Relaxed structures: PtCu5Al4

Biaxial strain was applied to PtCu5Al4 in the (0001) plane. Positive strain is tensile. The atoms and the rest of the lattice relaxed, so that the only stress is the imposed one.

PtCu5Al4 (P3m1), relaxed in HSE06:
{"group": "P3m1", "cell": {"a": 2.724, "c": 21.655}, "sites": [["Al", "1a", 0, 0, 0.1335], ["Al", "1a", 0, 0, 0.3635], ["Al", "1a", 0, 0, 0.5575], ["Al", "1c", "2/3", "1/3", 0.2483], ["Cu", "1a", 0, 0, 0.9442], ["Cu", "1c", "2/3", "1/3", 0.038], ["Cu", "1c", "2/3", "1/3", 0.4616], ["Cu", "1c", "2/3", "1/3", 0.6507], ["Cu", "1c", "2/3", "1/3", 0.8513], ["Pt", "1a", 0, 0, 0.7514]]}

PtCu5Al4 (P3m1), -1.2% biaxial strain in the (0001) plane, relaxed in r2SCAN:
{"group": "P3m1", "cell": {"a": 2.679, "c": 21.41}, "sites": [["Al", "1a", 0, 0, 0.1354], ["Al", "1a", 0, 0, 0.3612], ["Al", "1a", 0, 0, 0.5558], ["Al", "1c", "2/3", "1/3", 0.248], ["Cu", "1a", 0, 0, 0.9457], ["Cu", "1c", "2/3", "1/3", 0.0392], ["Cu", "1c", "2/3", "1/3", 0.4596], ["Cu", "1c", "2/3", "1/3", 0.6495], ["Cu", "1c", "2/3", "1/3", 0.8536], ["Pt", "1a", 0, 0, 0.7521]]}

PtCu5Al4 (P3m1), -1.2% biaxial strain in the (0001) plane, relaxed in PBEsol:
{"group": "P3m1", "cell": {"a": 2.672, "c": 21.441}, "sites": [["Al", "1a", 0, 0, 0.1335], ["Al", "1a", 0, 0, 0.3627], ["Al", "1a", 0, 0, 0.5571], ["Al", "1c", "2/3", "1/3", 0.2477], ["Cu", "1a", 0, 0, 0.9446], ["Cu", "1c", "2/3", "1/3", 0.0376], ["Cu", "1c", "2/3", "1/3", 0.4611], ["Cu", "1c", "2/3", "1/3", 0.6505], ["Cu", "1c", "2/3", "1/3", 0.853], ["Pt", "1a", 0, 0, 0.7522]]}

PtCu5Al4 (P3m1), -1.2% biaxial strain in the (0001) plane, relaxed in HSE06:
{"group": "P3m1", "cell": {"a": 2.692, "c": 21.826}, "sites": [["Al", "1a", 0, 0, 0.134], ["Al", "1a", 0, 0, 0.3632], ["Al", "1a", 0, 0, 0.5572], ["Al", "1c", "2/3", "1/3", 0.2484], ["Cu", "1a", 0, 0, 0.9443], ["Cu", "1c", "2/3", "1/3", 0.0383], ["Cu", "1c", "2/3", "1/3", 0.4614], ["Cu", "1c", "2/3", "1/3", 0.6504], ["Cu", "1c", "2/3", "1/3", 0.8515], ["Pt", "1a", 0, 0, 0.7513]]}

PtCu5Al4 (P3m1), -2.4% biaxial strain in the (0001) plane, relaxed in r2SCAN:
{"group": "P3m1", "cell": {"a": 2.646, "c": 21.613}, "sites": [["Al", "1a", 0, 0, 0.1352], ["Al", "1a", 0, 0, 0.3614], ["Al", "1a", 0, 0, 0.556], ["Al", "1c", "2/3", "1/3", 0.2479], ["Cu", "1a", 0, 0, 0.9456], ["Cu", "1c", "2/3", "1/3", 0.0391], ["Cu", "1c", "2/3", "1/3", 0.4599], ["Cu", "1c", "2/3", "1/3", 0.6496], ["Cu", "1c", "2/3", "1/3", 0.8535], ["Pt", "1a", 0, 0, 0.752]]}

PtCu5Al4 (P3m1), -2.4% biaxial strain in the (0001) plane, relaxed in PBEsol:
{"group": "P3m1", "cell": {"a": 2.64, "c": 21.636}, "sites": [["Al", "1a", 0, 0, 0.1334], ["Al", "1a", 0, 0, 0.3628], ["Al", "1a", 0, 0, 0.5572], ["Al", "1c", "2/3", "1/3", 0.2475], ["Cu", "1a", 0, 0, 0.9446], ["Cu", "1c", "2/3", "1/3", 0.0375], ["Cu", "1c", "2/3", "1/3", 0.4613], ["Cu", "1c", "2/3", "1/3", 0.6505], ["Cu", "1c", "2/3", "1/3", 0.8529], ["Pt", "1a", 0, 0, 0.7522]]}

PtCu5Al4 (P3m1), -2.4% biaxial strain in the (0001) plane, relaxed in HSE06:
{"group": "P3m1", "cell": {"a": 2.659, "c": 22.088}, "sites": [["Al", "1a", 0, 0, 0.1342], ["Al", "1a", 0, 0, 0.3633], ["Al", "1a", 0, 0, 0.5571], ["Al", "1c", "2/3", "1/3", 0.2482], ["Cu", "1a", 0, 0, 0.9444], ["Cu", "1c", "2/3", "1/3", 0.0383], ["Cu", "1c", "2/3", "1/3", 0.4615], ["Cu", "1c", "2/3", "1/3", 0.6503], ["Cu", "1c", "2/3", "1/3", 0.8516], ["Pt", "1a", 0, 0, 0.7512]]}

PtCu5Al4 (P3m1), -3.6% biaxial strain in the (0001) plane, relaxed in r2SCAN:
{"group": "P3m1", "cell": {"a": 2.614, "c": 21.781}, "sites": [["Al", "1a", 0, 0, 0.1353], ["Al", "1a", 0, 0, 0.3614], ["Al", "1a", 0, 0, 0.5558], ["Al", "1c", "2/3", "1/3", 0.2478], ["Cu", "1a", 0, 0, 0.9457], ["Cu", "1c", "2/3", "1/3", 0.0393], ["Cu", "1c", "2/3", "1/3", 0.4598], ["Cu", "1c", "2/3", "1/3", 0.6495], ["Cu", "1c", "2/3", "1/3", 0.8535], ["Pt", "1a", 0, 0, 0.7519]]}

PtCu5Al4 (P3m1), -3.6% biaxial strain in the (0001) plane, relaxed in PBEsol:
{"group": "P3m1", "cell": {"a": 2.607, "c": 21.806}, "sites": [["Al", "1a", 0, 0, 0.1336], ["Al", "1a", 0, 0, 0.3627], ["Al", "1a", 0, 0, 0.557], ["Al", "1c", "2/3", "1/3", 0.2475], ["Cu", "1a", 0, 0, 0.9447], ["Cu", "1c", "2/3", "1/3", 0.0377], ["Cu", "1c", "2/3", "1/3", 0.4612], ["Cu", "1c", "2/3", "1/3", 0.6505], ["Cu", "1c", "2/3", "1/3", 0.8529], ["Pt", "1a", 0, 0, 0.7522]]}

PtCu5Al4 (P3m1), -3.6% biaxial strain in the (0001) plane, relaxed in HSE06:
{"group": "P3m1", "cell": {"a": 2.626, "c": 22.269}, "sites": [["Al", "1a", 0, 0, 0.1348], ["Al", "1a", 0, 0, 0.3628], ["Al", "1a", 0, 0, 0.5566], ["Al", "1c", "2/3", "1/3", 0.2481], ["Cu", "1a", 0, 0, 0.9448], ["Cu", "1c", "2/3", "1/3", 0.0388], ["Cu", "1c", "2/3", "1/3", 0.4609], ["Cu", "1c", "2/3", "1/3", 0.65], ["Cu", "1c", "2/3", "1/3", 0.852], ["Pt", "1a", 0, 0, 0.7512]]}

PtCu5Al4 (P3m1), -3.6% biaxial strain in the (0001) plane, other dimensions held, relaxed in r2SCAN:
{"group": "P3m1", "cell": {"a": 2.614, "c": 21.233}, "sites": [["Al", "1a", 0, 0, 0.1368], ["Al", "1a", 0, 0, 0.3599], ["Al", "1a", 0, 0, 0.5546], ["Al", "1c", "2/3", "1/3", 0.2481], ["Cu", "1a", 0, 0, 0.9468], ["Cu", "1c", "2/3", "1/3", 0.0406], ["Cu", "1c", "2/3", "1/3", 0.4583], ["Cu", "1c", "2/3", "1/3", 0.6486], ["Cu", "1c", "2/3", "1/3", 0.8543], ["Pt", "1a", 0, 0, 0.7519]]}

PtCu5Al4 (P3m1), -3.6% biaxial strain in the (0001) plane, other dimensions held, relaxed in PBEsol:
{"group": "P3m1", "cell": {"a": 2.607, "c": 21.245}, "sites": [["Al", "1a", 0, 0, 0.1354], ["Al", "1a", 0, 0, 0.361], ["Al", "1a", 0, 0, 0.5556], ["Al", "1c", "2/3", "1/3", 0.2478], ["Cu", "1a", 0, 0, 0.946], ["Cu", "1c", "2/3", "1/3", 0.0394], ["Cu", "1c", "2/3", "1/3", 0.4595], ["Cu", "1c", "2/3", "1/3", 0.6494], ["Cu", "1c", "2/3", "1/3", 0.8538], ["Pt", "1a", 0, 0, 0.7521]]}

PtCu5Al4 (P3m1), -3.6% biaxial strain in the (0001) plane, other dimensions held, relaxed in HSE06:
{"group": "P3m1", "cell": {"a": 2.626, "c": 21.659}, "sites": [["Al", "1a", 0, 0, 0.1359], ["Al", "1a", 0, 0, 0.3615], ["Al", "1a", 0, 0, 0.5555], ["Al", "1c", "2/3", "1/3", 0.2484], ["Cu", "1a", 0, 0, 0.9458], ["Cu", "1c", "2/3", "1/3", 0.04], ["Cu", "1c", "2/3", "1/3", 0.4597], ["Cu", "1c", "2/3", "1/3", 0.649], ["Cu", "1c", "2/3", "1/3", 0.8529], ["Pt", "1a", 0, 0, 0.7513]]}
